Relaxed structures: Zr3Au2Al

In Zr3Au2Al, one Zr atom in 12 was replaced by Sc, Ti or Mo. All runs used one cell of 24 atoms, in which the atoms and the lattice relaxed.

Zr3Au2Al (Fd-3m), relaxed in r2SCAN (our DFT code):
{"group": "Fd-3m", "origin": 2, "cell": {"a": 12.359}, "sites": [["Al", "16c", 0, 0, 0], ["Au", "32e", 0.0376, 0.0376, 0.2124], ["Zr", "48f", 0.0726, 0.375, 0.875]]}

Zr3Au2Al (Fd-3m), relaxed in PBEsol (our DFT code):
{"group": "Fd-3m", "origin": 2, "cell": {"a": 12.253}, "sites": [["Al", "16c", 0, 0, 0], ["Au", "32e", 0.0377, 0.0377, 0.2123], ["Zr", "48f", 0.0721, 0.375, 0.875]]}

Zr3Au2Al (Fd-3m), relaxed in N12 (VASP):
{"group": "Fd-3m", "origin": 2, "cell": {"a": 12.293}, "sites": [["Al", "16c", 0, 0, 0], ["Au", "32e", 0.0376, 0.0376, 0.2124], ["Zr", "48f", 0.0708, 0.375, 0.875]]}

Zr3Au2Al (Fd-3m), relaxed in r2SCAN+D3(BJ)-ATM (our DFT code):
{"group": "Fd-3m", "origin": 2, "cell": {"a": 12.32}, "sites": [["Al", "16c", 0, 0, 0], ["Au", "32e", 0.0377, 0.0377, 0.2123], ["Zr", "48f", 0.0725, 0.375, 0.875]]}

Zr3Au2Al (Fd-3m), relaxed in HSE06 (our DFT code):
{"group": "Fd-3m", "origin": 2, "cell": {"a": 12.342}, "sites": [["Al", "16c", 0, 0, 0], ["Au", "32e", 0.0376, 0.0376, 0.2124], ["Zr", "48f", 0.0724, 0.375, 0.875]]}

Zr3Au2Al (Fd-3m), relaxed in HISS (our DFT code):
{"group": "Fd-3m", "origin": 2, "cell": {"a": 12.333}, "sites": [["Al", "16c", 0, 0, 0], ["Au", "32e", 0.0379, 0.0379, 0.2121], ["Zr", "48f", 0.0723, 0.375, 0.875]]}

Sc substituting for Zr in Zr3Au2Al (Fd-3m), 1 in 12, relaxed in r2SCAN (our DFT code):
{"group": "Imm2", "cell": {"a": 8.73, "b": 8.758, "c": 12.334}, "sites": [["Al", "4c", 0.2497, 0, 0.6255], ["Al", "4d", 0, 0.2482, 0.3754], ["Au", "4c", 0.1736, 0.5, 0.3365], ["Au", "4c", 0.1814, 0, 0.4136], ["Au", "4d", 0, 0.1734, 0.5878], ["Au", "4d", 0, 0.3265, 0.1604], ["Sc", "2b", 0, 0.5, 0.9467], ["Zr", "2a", 0, 0, 0.1967], ["Zr", "2a", 0, 0, 0.8047], ["Zr", "2b", 0, 0.5, 0.5521], ["Zr", "8e", 0.1982, 0.302, 0.7496], ["Zr", "8e", 0.199, 0.1948, 0.0007]]}

Sc substituting for Zr in Zr3Au2Al (Fd-3m), 1 in 12, relaxed in PBEsol (our DFT code):
{"group": "Imm2", "cell": {"a": 8.655, "b": 8.682, "c": 12.239}, "sites": [["Al", "4c", 0.2498, 0, 0.6254], ["Al", "4d", 0, 0.2482, 0.3753], ["Au", "4c", 0.1732, 0.5, 0.3364], ["Au", "4c", 0.1802, 0, 0.4138], ["Au", "4d", 0, 0.1731, 0.5874], ["Au", "4d", 0, 0.3266, 0.1609], ["Sc", "2b", 0, 0.5, 0.9459], ["Zr", "2a", 0, 0, 0.1962], ["Zr", "2a", 0, 0, 0.805], ["Zr", "2b", 0, 0.5, 0.5527], ["Zr", "8e", 0.1974, 0.3025, 0.7497], ["Zr", "8e", 0.1984, 0.1942, 0.0008]]}

Sc substituting for Zr in Zr3Au2Al (Fd-3m), 1 in 12, relaxed in N12 (VASP):
{"group": "Imm2", "cell": {"a": 8.685, "b": 8.704, "c": 12.28}, "sites": [["Al", "4c", 0.2493, 0.5, 0.125], ["Al", "4d", 0, 0.2486, 0.3755], ["Au", "4c", 0.1739, 0.5, 0.3362], ["Au", "4c", 0.1795, 0, 0.4141], ["Au", "4d", 0, 0.1733, 0.5877], ["Au", "4d", 0, 0.3262, 0.161], ["Sc", "2b", 0, 0.5, 0.9432], ["Zr", "2a", 0, 0, 0.1955], ["Zr", "2a", 0, 0, 0.8055], ["Zr", "2b", 0, 0.5, 0.5533], ["Zr", "8e", 0.1957, 0.304, 0.7502], ["Zr", "8e", 0.1974, 0.1936, 0.0006]]}

Sc substituting for Zr in Zr3Au2Al (Fd-3m), 1 in 12, relaxed in r2SCAN+D3(BJ)-ATM (our DFT code):
{"group": "Imm2", "cell": {"a": 8.701, "b": 8.73, "c": 12.299}, "sites": [["Al", "4c", 0.2497, 0, 0.6255], ["Al", "4d", 0, 0.2482, 0.3754], ["Au", "4c", 0.1734, 0.5, 0.3364], ["Au", "4c", 0.1812, 0, 0.4138], ["Au", "4d", 0, 0.1732, 0.5877], ["Au", "4d", 0, 0.3266, 0.1605], ["Sc", "2b", 0, 0.5, 0.9466], ["Zr", "2a", 0, 0, 0.1966], ["Zr", "2a", 0, 0, 0.8048], ["Zr", "2b", 0, 0.5, 0.5523], ["Zr", "8e", 0.1979, 0.3023, 0.7497], ["Zr", "8e", 0.1987, 0.1947, 0.0007]]}

Ti substituting for Zr in Zr3Au2Al (Fd-3m), 1 in 12, relaxed in r2SCAN (our DFT code):
{"group": "Imm2", "cell": {"a": 8.643, "b": 8.714, "c": 12.398}, "sites": [["Al", "4c", 0.2485, 0.5, 0.8749], ["Al", "4d", 0, 0.2474, 0.6256], ["Au", "4c", 0.1748, 0.5, 0.6623], ["Au", "4c", 0.183, 0, 0.586], ["Au", "4d", 0, 0.1747, 0.4144], ["Au", "4d", 0, 0.3253, 0.8369], ["Ti", "2b", 0, 0.5, 0.0444], ["Zr", "2a", 0, 0, 0.1994], ["Zr", "2a", 0, 0, 0.8016], ["Zr", "2b", 0, 0.5, 0.4496], ["Zr", "8e", 0.194, 0.1997, 0.0015], ["Zr", "8e", 0.1944, 0.3044, 0.2497]]}

Ti substituting for Zr in Zr3Au2Al (Fd-3m), 1 in 12, relaxed in PBEsol (our DFT code):
{"group": "Imm2", "cell": {"a": 8.574, "b": 8.647, "c": 12.287}, "sites": [["Al", "4c", 0.2485, 0.5, 0.875], ["Al", "4d", 0, 0.2475, 0.6256], ["Au", "4c", 0.1743, 0.5, 0.6624], ["Au", "4c", 0.182, 0, 0.5861], ["Au", "4d", 0, 0.1741, 0.4143], ["Au", "4d", 0, 0.3257, 0.8369], ["Ti", "2b", 0, 0.5, 0.0455], ["Zr", "2a", 0, 0, 0.1986], ["Zr", "2a", 0, 0, 0.8025], ["Zr", "2b", 0, 0.5, 0.4487], ["Zr", "8e", 0.1938, 0.1992, 0.0015], ["Zr", "8e", 0.1939, 0.3047, 0.2495]]}

Ti substituting for Zr in Zr3Au2Al (Fd-3m), 1 in 12, relaxed in r2SCAN+D3(BJ)-ATM (our DFT code):
{"group": "Imm2", "cell": {"a": 8.615, "b": 8.685, "c": 12.368}, "sites": [["Al", "4c", 0.2485, 0.5, 0.8749], ["Al", "4d", 0, 0.2474, 0.6257], ["Au", "4c", 0.1745, 0.5, 0.6624], ["Au", "4c", 0.1827, 0, 0.5859], ["Au", "4d", 0, 0.1745, 0.4145], ["Au", "4d", 0, 0.3256, 0.8369], ["Ti", "2b", 0, 0.5, 0.0448], ["Zr", "2a", 0, 0, 0.1994], ["Zr", "2a", 0, 0, 0.8016], ["Zr", "2b", 0, 0.5, 0.4495], ["Zr", "8e", 0.1939, 0.1995, 0.0015], ["Zr", "8e", 0.1942, 0.3046, 0.2496]]}

Ti substituting for Zr in Zr3Au2Al (Fd-3m), 1 in 12, relaxed in HSE06 (our DFT code):
{"group": "Imm2", "cell": {"a": 8.65, "b": 8.701, "c": 12.362}, "sites": [["Al", "4c", 0.2486, 0.5, 0.8749], ["Al", "4d", 0, 0.248, 0.6255], ["Au", "4c", 0.1749, 0.5, 0.6621], ["Au", "4c", 0.1813, 0, 0.5864], ["Au", "4d", 0, 0.1741, 0.4139], ["Au", "4d", 0, 0.3256, 0.8369], ["Ti", "2b", 0, 0.5, 0.0461], ["Zr", "2a", 0, 0, 0.1983], ["Zr", "2a", 0, 0, 0.8027], ["Zr", "2b", 0, 0.5, 0.4482], ["Zr", "8e", 0.1942, 0.2007, 0.0017], ["Zr", "8e", 0.1943, 0.3047, 0.2497]]}

Ti substituting for Zr in Zr3Au2Al (Fd-3m), 1 in 12, relaxed in HISS (our DFT code):
{"group": "Imm2", "cell": {"a": 8.67, "b": 8.675, "c": 12.363}, "sites": [["Al", "4c", 0.249, 0.5, 0.8741], ["Al", "4d", 0, 0.2495, 0.6255], ["Au", "4c", 0.1763, 0.5, 0.662], ["Au", "4c", 0.177, 0, 0.5858], ["Au", "4d", 0, 0.1724, 0.4134], ["Au", "4d", 0, 0.3245, 0.8375], ["Ti", "2b", 0, 0.5, 0.0486], ["Zr", "2a", 0, 0, 0.1969], ["Zr", "2a", 0, 0, 0.8025], ["Zr", "2b", 0, 0.5, 0.4476], ["Zr", "8e", 0.1927, 0.3066, 0.2497], ["Zr", "8e", 0.1953, 0.2037, 0.0023]]}

Mo substituting for Zr in Zr3Au2Al (Fd-3m), 1 in 12, relaxed in r2SCAN (our DFT code):
{"group": "Imm2", "cell": {"a": 8.546, "b": 8.602, "c": 12.676}, "sites": [["Al", "4c", 0.2453, 0.5, 0.8759], ["Al", "4d", 0, 0.2515, 0.6251], ["Au", "4c", 0.1755, 0, 0.5906], ["Au", "4c", 0.1818, 0.5, 0.6598], ["Au", "4d", 0, 0.1752, 0.4163], ["Au", "4d", 0, 0.3207, 0.8295], ["Mo", "2b", 0, 0.5, 0.0271], ["Zr", "2a", 0, 0, 0.205], ["Zr", "2a", 0, 0, 0.7986], ["Zr", "2b", 0, 0.5, 0.4522], ["Zr", "8e", 0.1859, 0.2131, 0.0044], ["Zr", "8e", 0.1877, 0.3098, 0.2513]]}

Mo substituting for Zr in Zr3Au2Al (Fd-3m), 1 in 12, relaxed in PBEsol (our DFT code):
{"group": "Imm2", "cell": {"a": 8.477, "b": 8.555, "c": 12.523}, "sites": [["Al", "4c", 0.2459, 0.5, 0.8758], ["Al", "4d", 0, 0.2511, 0.6251], ["Au", "4c", 0.1753, 0, 0.5899], ["Au", "4c", 0.1804, 0.5, 0.6601], ["Au", "4d", 0, 0.1747, 0.4162], ["Au", "4d", 0, 0.3221, 0.83], ["Mo", "2b", 0, 0.5, 0.0287], ["Zr", "2a", 0, 0, 0.2047], ["Zr", "2a", 0, 0, 0.7998], ["Zr", "2b", 0, 0.5, 0.4515], ["Zr", "8e", 0.1858, 0.2113, 0.0044], ["Zr", "8e", 0.1876, 0.3101, 0.2509]]}

Mo substituting for Zr in Zr3Au2Al (Fd-3m), 1 in 12, relaxed in N12 (VASP):
{"group": "Imm2", "cell": {"a": 8.501, "b": 8.53, "c": 12.622}, "sites": [["Al", "4c", 0.2462, 0.5, 0.8763], ["Al", "4d", 0, 0.2499, 0.6261], ["Au", "4c", 0.1757, 0, 0.5897], ["Au", "4c", 0.1803, 0.5, 0.6602], ["Au", "4d", 0, 0.1753, 0.4158], ["Au", "4d", 0, 0.3229, 0.8298], ["Mo", "2b", 0, 0.5, 0.0292], ["Zr", "2a", 0, 0, 0.2038], ["Zr", "2a", 0, 0, 0.8022], ["Zr", "2b", 0, 0.5, 0.4528], ["Zr", "8e", 0.1846, 0.2083, 0.0033], ["Zr", "8e", 0.1864, 0.3113, 0.2507]]}

Mo substituting for Zr in Zr3Au2Al (Fd-3m), 1 in 12, relaxed in r2SCAN+D3(BJ)-ATM (our DFT code):
{"group": "Imm2", "cell": {"a": 8.52, "b": 8.578, "c": 12.631}, "sites": [["Al", "4c", 0.2453, 0.5, 0.876], ["Al", "4d", 0, 0.2515, 0.625], ["Au", "4c", 0.1753, 0, 0.5903], ["Au", "4c", 0.1814, 0.5, 0.66], ["Au", "4d", 0, 0.1749, 0.4163], ["Au", "4d", 0, 0.3209, 0.8295], ["Mo", "2b", 0, 0.5, 0.0277], ["Zr", "2a", 0, 0, 0.205], ["Zr", "2a", 0, 0, 0.7988], ["Zr", "2b", 0, 0.5, 0.4519], ["Zr", "8e", 0.1858, 0.2124, 0.0045], ["Zr", "8e", 0.1875, 0.31, 0.2511]]}

Mo substituting for Zr in Zr3Au2Al (Fd-3m), 1 in 12, relaxed in HSE06 (our DFT code):
{"group": "Imm2", "cell": {"a": 8.535, "b": 8.59, "c": 12.66}, "sites": [["Al", "4c", 0.2456, 0.5, 0.875], ["Al", "4d", 0, 0.2523, 0.6257], ["Au", "4c", 0.1738, 0, 0.5912], ["Au", "4c", 0.1818, 0.5, 0.6593], ["Au", "4d", 0, 0.175, 0.4168], ["Au", "4d", 0, 0.3213, 0.8289], ["Mo", "2b", 0, 0.5, 0.0258], ["Zr", "2a", 0, 0, 0.2043], ["Zr", "2a", 0, 0, 0.8017], ["Zr", "2b", 0, 0.5, 0.4516], ["Zr", "8e", 0.1852, 0.2155, 0.0045], ["Zr", "8e", 0.1856, 0.3106, 0.2513]]}
